Relaxed structures: Fe5PtPd3Ni

Films of Fe5PtPd3Ni with (110) faces were cut to different thicknesses. Each has the bulk's composition, and bare surfaces. The in-plane lattice was held at the bulk's, and all atoms relaxed.

The (110) surface of Fe5PtPd3Ni (P4mm), 3.7 Å film, spin-polarized, relaxed in r2SCAN:
20
Lattice="18.3722 0 0 0 3.8013 0 0 0 14.8708" pbc="T T F"
Pt 1.784 0 6.481
Pd 5.554 0 6.49
Pd 9.395 0 6.49
Pd 16.351 0 6.493
Fe 11.287 1.901 6.48
Fe 14.442 1.901 6.505
Ni 12.853 0 6.634
Fe 3.605 1.901 6.555
Fe 7.46 1.901 6.612
Fe 18.316 1.901 6.574
Ni 12.853 1.901 8.237
Fe 3.605 0 8.316
Fe 7.46 0 8.259
Fe 18.316 0 8.297
Fe 11.287 0 8.391
Fe 14.442 0 8.366
Pt 1.784 1.901 8.39
Pd 5.554 1.901 8.38
Pd 9.395 1.901 8.381
Pd 16.351 1.901 8.378

The (110) surface of Fe5PtPd3Ni (P4mm), 3.7 Å film, spin-polarized, relaxed in PBEsol:
20
Lattice="18.2737 0 0 0 3.7416 0 0 0 14.8708" pbc="T T F"
Pt 1.779 0 6.479
Pd 5.507 0 6.483
Pd 9.257 0 6.483
Pd 16.339 0 6.484
Ni 12.803 0 6.634
Fe 3.615 1.871 6.614
Fe 7.379 1.871 6.64
Fe 11.145 1.871 6.617
Fe 14.455 1.871 6.614
Fe 18.227 1.871 6.609
Fe 7.379 0 8.23
Ni 12.803 1.871 8.237
Fe 3.615 0 8.256
Fe 11.145 0 8.254
Fe 14.455 0 8.256
Fe 18.227 0 8.262
Pt 1.779 1.871 8.392
Pd 5.507 1.871 8.388
Pd 9.257 1.871 8.388
Pd 16.339 1.871 8.386

The (110) surface of Fe5PtPd3Ni (P4mm), 5.6 Å film, spin-polarized, relaxed in r2SCAN:
30
Lattice="18.3722 0 0 0 3.8013 0 0 0 16.7416" pbc="T T F"
Pd 5.532 0 6.446
Pd 9.289 0 6.442
Pd 16.433 0 6.427
Fe 3.55 1.901 6.418
Pt 1.792 0 6.459
Fe 0.021 1.901 6.474
Fe 11.336 1.901 6.547
Fe 7.403 1.901 6.642
Fe 14.436 1.901 6.564
Ni 12.875 0 6.721
Fe 3.662 0 8.371
Fe 7.407 0 8.371
Fe 11.124 0 8.371
Fe 14.638 0 8.371
Fe 18.29 0 8.371
Pt 1.815 1.901 8.371
Pd 5.456 1.901 8.371
Pd 9.349 1.901 8.371
Ni 12.873 1.901 8.371
Pd 16.454 1.901 8.371
Ni 12.875 0 10.021
Fe 7.403 1.901 10.1
Fe 11.336 1.901 10.195
Fe 14.436 1.901 10.177
Pt 1.792 0 10.283
Pd 5.532 0 10.296
Pd 9.289 0 10.3
Pd 16.433 0 10.314
Fe 0.021 1.901 10.268
Fe 3.55 1.901 10.324

The (110) surface of Fe5PtPd3Ni (P4mm), 5.6 Å film, spin-polarized, relaxed in PBEsol:
30
Lattice="18.2737 0 0 0 3.7416 0 0 0 16.7416" pbc="T T F"
Pd 16.345 0 6.443
Pt 1.783 0 6.478
Pd 5.515 0 6.461
Pd 9.232 0 6.458
Fe 3.6 1.871 6.538
Fe 11.198 1.871 6.637
Fe 14.412 1.871 6.641
Fe 18.246 1.871 6.552
Ni 12.805 0 6.75
Fe 7.367 1.871 6.654
Fe 3.648 0 8.371
Fe 7.366 0 8.371
Fe 11.066 0 8.371
Fe 14.546 0 8.371
Fe 18.195 0 8.371
Pt 1.79 1.871 8.371
Pd 5.466 1.871 8.371
Pd 9.26 1.871 8.371
Ni 12.805 1.871 8.371
Pd 16.367 1.871 8.371
Ni 12.805 0 9.992
Fe 7.367 1.871 10.088
Fe 11.198 1.871 10.105
Fe 14.412 1.871 10.101
Fe 3.6 1.871 10.203
Fe 18.246 1.871 10.19
Pt 1.783 0 10.264
Pd 5.515 0 10.28
Pd 9.232 0 10.284
Pd 16.345 0 10.298

The (110) surface of Fe5PtPd3Ni (P4mm), 7.5 Å film, spin-polarized, relaxed in r2SCAN:
40
Lattice="18.3722 0 0 0 3.8013 0 0 0 18.6124" pbc="T T F"
Pt 1.816 0 6.42
Pd 5.551 0 6.396
Pd 9.304 0 6.42
Pd 16.38 0 6.398
Fe 0.038 1.901 6.444
Fe 3.573 1.901 6.454
Fe 7.401 1.901 6.562
Fe 11.333 1.901 6.646
Fe 14.4 1.901 6.626
Ni 12.871 0 6.776
Fe 3.675 0 8.311
Fe 7.395 0 8.324
Fe 18.299 0 8.28
Pt 1.795 1.901 8.349
Pd 5.516 1.901 8.325
Pd 9.264 1.901 8.323
Pd 16.481 1.901 8.295
Fe 11.12 0 8.4
Fe 14.631 0 8.402
Ni 12.88 1.901 8.465
Ni 12.88 0 10.147
Fe 11.12 1.901 10.212
Fe 14.631 1.901 10.211
Pt 1.795 0 10.263
Pd 5.516 0 10.287
Pd 9.264 0 10.289
Pd 16.481 0 10.318
Fe 3.675 1.901 10.301
Fe 7.395 1.901 10.289
Fe 18.299 1.901 10.333
Ni 12.871 1.901 11.836
Fe 11.333 0 11.966
Fe 14.4 0 11.986
Fe 7.401 0 12.05
Fe 0.038 0 12.168
Fe 3.573 0 12.158
Pt 1.816 1.901 12.192
Pd 5.551 1.901 12.216
Pd 9.304 1.901 12.193
Pd 16.38 1.901 12.215

The (110) surface of Fe5PtPd3Ni (P4mm), 7.5 Å film, spin-polarized, relaxed in PBEsol:
40
Lattice="18.2737 0 0 0 3.7416 0 0 0 18.6124" pbc="T T F"
Pd 5.523 0 6.426
Pd 9.263 0 6.439
Pd 16.296 0 6.425
Pt 1.8 0 6.464
Fe 3.614 1.871 6.548
Fe 18.258 1.871 6.535
Fe 7.369 1.871 6.594
Fe 11.23 1.871 6.701
Fe 14.353 1.871 6.695
Ni 12.797 0 6.812
Fe 3.667 0 8.325
Fe 7.366 0 8.317
Fe 18.196 0 8.299
Pd 5.511 1.871 8.343
Pd 9.207 1.871 8.336
Pd 16.382 1.871 8.322
Fe 11.057 0 8.404
Fe 14.537 0 8.407
Pt 1.79 1.871 8.366
Ni 12.796 1.871 8.487
Ni 12.796 0 10.125
Pt 1.79 0 10.247
Fe 11.057 1.871 10.208
Fe 14.537 1.871 10.206
Pd 5.511 0 10.269
Pd 9.207 0 10.276
Pd 16.382 0 10.29
Fe 3.667 1.871 10.287
Fe 7.366 1.871 10.295
Fe 18.196 1.871 10.313
Ni 12.797 1.871 11.8
Fe 11.23 0 11.912
Fe 14.353 0 11.917
Fe 7.369 0 12.018
Fe 3.614 0 12.065
Fe 18.258 0 12.078
Pt 1.8 1.871 12.149
Pd 5.523 1.871 12.187
Pd 9.263 1.871 12.173
Pd 16.296 1.871 12.187
